Relaxed structures: MgSc3Ru2

In MgSc3Ru2, every Mg atom was replaced by Al or Zn. Each began in the structure of MgSc3Ru2, and the atoms and the lattice relaxed within its symmetry.

MgSc3Ru2 (P4/mmm), relaxed in vdW-DF2 (VASP):
{"group": "P4/mmm", "cell": {"a": 3.315, "c": 10.793}, "sites": [["Mg", "1d", 0.5, 0.5, 0.5], ["Ru", "2h", 0.5, 0.5, 0.1567], ["Sc", "1a", 0, 0, 0], ["Sc", "2g", 0, 0, 0.2919]]}

MgSc3Ru2 (P4/mmm), relaxed in WC (SIESTA):
{"group": "P4/mmm", "cell": {"a": 3.218, "c": 10.711}, "sites": [["Mg", "1d", 0.5, 0.5, 0.5], ["Ru", "2h", 0.5, 0.5, 0.1526], ["Sc", "1a", 0, 0, 0], ["Sc", "2g", 0, 0, 0.2861]]}

AlSc3Ru2 (P4/mmm), relaxed in AM05 (VASP):
{"group": "P4/mmm", "cell": {"a": 3.234, "c": 9.744}, "sites": [["Al", "1d", 0.5, 0.5, 0.5], ["Ru", "2h", 0.5, 0.5, 0.1656], ["Sc", "1a", 0, 0, 0], ["Sc", "2g", 0, 0, 0.3123]]}

AlSc3Ru2 (P4/mmm), relaxed in vdW-DF2 (VASP):
{"group": "P4/mmm", "cell": {"a": 3.333, "c": 9.953}, "sites": [["Al", "1d", 0.5, 0.5, 0.5], ["Ru", "2h", 0.5, 0.5, 0.1678], ["Sc", "1a", 0, 0, 0], ["Sc", "2g", 0, 0, 0.3158]]}

AlSc3Ru2 (P4/mmm), relaxed in WC (SIESTA):
{"group": "P4/mmm", "cell": {"a": 3.242, "c": 9.746}, "sites": [["Al", "1d", 0.5, 0.5, 0.5], ["Ru", "2h", 0.5, 0.5, 0.1658], ["Sc", "1a", 0, 0, 0], ["Sc", "2g", 0, 0, 0.3125]]}

ZnSc3Ru2 (P4/mmm), relaxed in PBEsol (our DFT code):
{"group": "P4/mmm", "cell": {"a": 3.215, "c": 9.661}, "sites": [["Ru", "2h", 0.5, 0.5, 0.1667], ["Sc", "1a", 0, 0, 0], ["Sc", "2g", 0, 0, 0.3175], ["Zn", "1d", 0.5, 0.5, 0.5]]}

ZnSc3Ru2 (P4/mmm), relaxed in AM05 (VASP):
{"group": "P4/mmm", "cell": {"a": 3.216, "c": 9.672}, "sites": [["Ru", "2h", 0.5, 0.5, 0.1664], ["Sc", "1a", 0, 0, 0], ["Sc", "2g", 0, 0, 0.3174], ["Zn", "1d", 0.5, 0.5, 0.5]]}

ZnSc3Ru2 (P4/mmm), relaxed in vdW-DF2 (VASP):
{"group": "P4/mmm", "cell": {"a": 3.315, "c": 10.038}, "sites": [["Ru", "2h", 0.5, 0.5, 0.1665], ["Sc", "1a", 0, 0, 0], ["Sc", "2g", 0, 0, 0.3159], ["Zn", "1d", 0.5, 0.5, 0.5]]}

ZnSc3Ru2 (P4/mmm), relaxed in WC (SIESTA):
{"group": "P4/mmm", "cell": {"a": 3.227, "c": 9.591}, "sites": [["Ru", "2h", 0.5, 0.5, 0.1685], ["Sc", "1a", 0, 0, 0], ["Sc", "2g", 0, 0, 0.3197], ["Zn", "1d", 0.5, 0.5, 0.5]]}

AlSc3Ru2 (P4/mmm), held on the lattice of MgSc3Ru2, relaxed in r2SCAN (our DFT code):
{"group": "P4/mmm", "cell": {"a": 3.242, "c": 10.796}, "sites": [["Al", "1d", 0.5, 0.5, 0.5], ["Ru", "2h", 0.5, 0.5, 0.1578], ["Sc", "1a", 0, 0, 0], ["Sc", "2g", 0, 0, 0.2978]]}

AlSc3Ru2 (P4/mmm), held on the lattice of MgSc3Ru2, relaxed in PBEsol (our DFT code):
{"group": "P4/mmm", "cell": {"a": 3.208, "c": 10.748}, "sites": [["Al", "1d", 0.5, 0.5, 0.5], ["Ru", "2h", 0.5, 0.5, 0.1569], ["Sc", "1a", 0, 0, 0], ["Sc", "2g", 0, 0, 0.297]]}

AlSc3Ru2 (P4/mmm), held on the lattice of MgSc3Ru2, relaxed in AM05 (VASP):
{"group": "P4/mmm", "cell": {"a": 3.209, "c": 10.758}, "sites": [["Al", "1d", 0.5, 0.5, 0.5], ["Ru", "2h", 0.5, 0.5, 0.1569], ["Sc", "1a", 0, 0, 0], ["Sc", "2g", 0, 0, 0.2974]]}

AlSc3Ru2 (P4/mmm), held on the lattice of MgSc3Ru2, relaxed in vdW-DF2 (VASP):
{"group": "P4/mmm", "cell": {"a": 3.315, "c": 10.794}, "sites": [["Al", "1d", 0.5, 0.5, 0.5], ["Ru", "2h", 0.5, 0.5, 0.1611], ["Sc", "1a", 0, 0, 0], ["Sc", "2g", 0, 0, 0.3037]]}

AlSc3Ru2 (P4/mmm), held on the lattice of MgSc3Ru2, relaxed in WC (SIESTA):
{"group": "P4/mmm", "cell": {"a": 3.218, "c": 10.71}, "sites": [["Al", "1d", 0.5, 0.5, 0.5], ["Ru", "2h", 0.5, 0.5, 0.1573], ["Sc", "1a", 0, 0, 0], ["Sc", "2g", 0, 0, 0.2983]]}
